Relaxed structures: Ir5CoAl4

Hydrostatic pressure was applied to Ir5CoAl4. The atoms and the lattice relaxed at each pressure.

Ir5CoAl4 (P4/mmm), at 5 GPa, spin-polarized, relaxed in PBEsol (VASP):
{"group": "P4/mmm", "cell": {"a": 2.953, "c": 14.88}, "sites": [["Al", "2g", 0, 0, 0.1963], ["Al", "2g", 0, 0, 0.399], ["Co", "1a", 0, 0, 0], ["Ir", "1d", 0.5, 0.5, 0.5], ["Ir", "2h", 0.5, 0.5, 0.1007], ["Ir", "2h", 0.5, 0.5, 0.3004]]}

Ir5CoAl4 (P4/mmm), at 10 GPa, spin-polarized, relaxed in PBEsol (VASP):
{"group": "P4/mmm", "cell": {"a": 2.936, "c": 14.79}, "sites": [["Al", "2g", 0, 0, 0.1963], ["Al", "2g", 0, 0, 0.399], ["Co", "1a", 0, 0, 0], ["Ir", "1d", 0.5, 0.5, 0.5], ["Ir", "2h", 0.5, 0.5, 0.1006], ["Ir", "2h", 0.5, 0.5, 0.3003]]}

Ir5CoAl4 (P4/mmm), at 20 GPa, spin-polarized, relaxed in PBEsol (VASP):
{"group": "P4/mmm", "cell": {"a": 2.906, "c": 14.631}, "sites": [["Al", "2g", 0, 0, 0.1964], ["Al", "2g", 0, 0, 0.3991], ["Co", "1a", 0, 0, 0], ["Ir", "1d", 0.5, 0.5, 0.5], ["Ir", "2h", 0.5, 0.5, 0.1004], ["Ir", "2h", 0.5, 0.5, 0.3002]]}
